Relaxed structures: PbSnTe2

A uniaxial stress strained PbSnTe2 along [100]. Positive strain is tensile. Indices refer to the conventional cell of the ordered crystal (P4/mmm). On the cubic axes of the simpler crystal in which Sn and Pb aren't told apart, [100] is of the type <110>. The atoms and the rest of the lattice relaxed, so that the only stress is the imposed one.

PbSnTe2 (P4/mmm), relaxed in vdW-DF (SIESTA):
{"group": "P4/mmm", "cell": {"a": 4.718, "c": 6.67}, "sites": [["Pb", "1b", 0, 0, 0.5], ["Sn", "1c", 0.5, 0.5, 0], ["Te", "1a", 0, 0, 0], ["Te", "1d", 0.5, 0.5, 0.5]]}

PbSnTe2 (P4/mmm), -0.75% uniaxial strain along [100], relaxed in PBEsol (VASP):
{"group": "Pmmm", "cell": {"a": 4.471, "b": 4.525, "c": 6.371}, "sites": [["Pb", "1c", 0, 0, 0.5], ["Sn", "1f", 0.5, 0.5, 0], ["Te", "1a", 0, 0, 0], ["Te", "1h", 0.5, 0.5, 0.5]]}

PbSnTe2 (P4/mmm), -0.75% uniaxial strain along [100], relaxed in vdW-DF (SIESTA):
{"group": "Pmmm", "cell": {"a": 4.683, "b": 4.738, "c": 6.67}, "sites": [["Pb", "1c", 0, 0, 0.5], ["Sn", "1f", 0.5, 0.5, 0], ["Te", "1a", 0, 0, 0], ["Te", "1h", 0.5, 0.5, 0.5]]}

PbSnTe2 (P4/mmm), +0.75% uniaxial strain along [100], relaxed in PBEsol (VASP):
{"group": "Pmmm", "cell": {"a": 4.484, "b": 4.538, "c": 6.37}, "sites": [["Pb", "1c", 0, 0, 0.5], ["Sn", "1f", 0.5, 0.5, 0], ["Te", "1a", 0, 0, 0], ["Te", "1h", 0.5, 0.5, 0.5]]}

PbSnTe2 (P4/mmm), +0.75% uniaxial strain along [100], relaxed in vdW-DF (SIESTA):
{"group": "Pmmm", "cell": {"a": 4.697, "b": 4.754, "c": 6.669}, "sites": [["Pb", "1c", 0, 0, 0.5], ["Sn", "1f", 0.5, 0.5, 0], ["Te", "1a", 0, 0, 0], ["Te", "1h", 0.5, 0.5, 0.5]]}

PbSnTe2 (P4/mmm), +1.5% uniaxial strain along [100], relaxed in PBEsol (VASP):
{"group": "Pmmm", "cell": {"a": 4.464, "b": 4.572, "c": 6.37}, "sites": [["Pb", "1c", 0, 0, 0.5], ["Sn", "1f", 0.5, 0.5, 0], ["Te", "1a", 0, 0, 0], ["Te", "1h", 0.5, 0.5, 0.5]]}

PbSnTe2 (P4/mmm), +1.5% uniaxial strain along [100], relaxed in vdW-DF (SIESTA):
{"group": "Pmmm", "cell": {"a": 4.677, "b": 4.79, "c": 6.667}, "sites": [["Pb", "1c", 0, 0, 0.5], ["Sn", "1f", 0.5, 0.5, 0], ["Te", "1a", 0, 0, 0], ["Te", "1h", 0.5, 0.5, 0.5]]}

PbSnTe2 (P4/mmm), +1.5% uniaxial strain along [100], other dimensions held, relaxed in PBEsol (VASP):
{"group": "Pmmm", "cell": {"a": 4.504, "b": 4.572, "c": 6.371}, "sites": [["Pb", "1c", 0, 0, 0.5], ["Sn", "1f", 0.5, 0.5, 0], ["Te", "1a", 0, 0, 0], ["Te", "1h", 0.5, 0.5, 0.5]]}

PbSnTe2 (P4/mmm), +1.5% uniaxial strain along [100], other dimensions held, relaxed in vdW-DF (SIESTA):
{"group": "Pmmm", "cell": {"a": 4.719, "b": 4.79, "c": 6.67}, "sites": [["Pb", "1c", 0, 0, 0.5], ["Sn", "1f", 0.5, 0.5, 0], ["Te", "1a", 0, 0, 0], ["Te", "1h", 0.5, 0.5, 0.5]]}
